Relaxed structures: NbW2

In NbW2, every Nb atom was replaced by Ti or Ta. Each began in the structure of NbW2, and the atoms and the lattice relaxed within its symmetry.

NbW2 (Fmmm), relaxed in r2SCAN (VASP):
{"group": "Fmmm", "cell": {"a": 3.198, "b": 4.519, "c": 13.644}, "sites": [["Nb", "4a", 0, 0, 0], ["W", "8i", 0, 0, 0.3298]]}

TiW2 (Fmmm), relaxed in PBE (VASP):
{"group": "Fmmm", "cell": {"a": 3.175, "b": 4.526, "c": 13.512}, "sites": [["Ti", "4a", 0, 0, 0], ["W", "8i", 0, 0, 0.3322]]}

TiW2 (Fmmm), relaxed in r2SCAN (VASP):
{"group": "Fmmm", "cell": {"a": 3.155, "b": 4.494, "c": 13.416}, "sites": [["Ti", "4a", 0, 0, 0], ["W", "8i", 0, 0, 0.3316]]}

TaW2 (Fmmm), relaxed in r2SCAN (VASP):
{"group": "Fmmm", "cell": {"a": 3.192, "b": 4.546, "c": 13.527}, "sites": [["Ta", "4a", 0, 0, 0], ["W", "8i", 0, 0, 0.3304]]}
